Orthorhombic ScMnAl from first principles

The starting structure is a calculated one from the Alexandria database (agm005691684).

How was it computed?
The geometry is from PBEsol (VASP, 500 eV cutoff) under symmetry constraints. Single-point runs followed with r2SCAN (VASP). Values from the machine-learned potential MACE-MPA-0 follow a separate relaxation.

Computing times, on virtual CPUs of a shared Intel Xeon server
Method | k-points | One run
PBEsol (VASP) | 11×11×11 | not given
r2SCAN (VASP) | 11×11×11 | not given
MACE-MPA-0 | n/a | under 1 s on 1 CPU
PBEsol+DMFT (w2dynamics) | 8×8×8 | 5.6 min on 8 CPUs
One run is the wall time to compute the 6-atom cell from scratch, at fixed geometry with those k-points, plus any analysis of its bands, orbitals and charges, which differs between methods. DMFT's k-points and times are for primitive cells, which can have fewer atoms, and one run covers its bands and all the iterations of its loop.

The formation energy's elemental references include antiferromagnetic fcc Mn. The density of states is a broadened average over interpolated bands, and can be 20% or more from the value at the Fermi level itself. Bulk ScMnAl was computed with one antiparallel order, which can lower its symmetry. At its relaxed geometry under PBEsol, the parallel order ends about 50 meV per magnetic atom higher, and no other order was tried.

Where are the atoms?
Orthorhombic, Imma (No. 74), with a = 4.967 Å, b = 5.250 Å, c = 7.246 Å
Al 4a (0, 0, 0)
Sc 4e (0, 1/4, 0.382)
Mn 4d (1/4, 1/4, 3/4)

What is known of its stability?
At 0 K, MACE-MPA-0 finds no imaginary vibration in a supercell of 48 atoms.

What does the calculation predict?
Property | PBEsol | MACE-MPA-0 | r2SCAN
Formation energy (eV/atom) | −0.307 | −0.343 | n/a
Volume per atom (Å³) | 15.75 | 16.56 | n/a
Bulk modulus (GPa) | n/a | 86 | n/a
Density of states at E_F (states/eV per atom) | 0.94 | n/a | 0.83

It has no band gap in PBEsol, and the states at the Fermi level are mainly Mn d and Sc d. Dynamical mean-field theory (PBEsol+DMFT in w2dynamics; U = 6 eV and J = 0.76 eV on Mn d) describes the paramagnet at 600 K. Such results depend on U and J. The paramagnet is a metal whose quasiparticles are damped, so its mass enhancement is rough. It has a mass enhancement of 2.4 and unscreened d moments of up to 1.6 μB.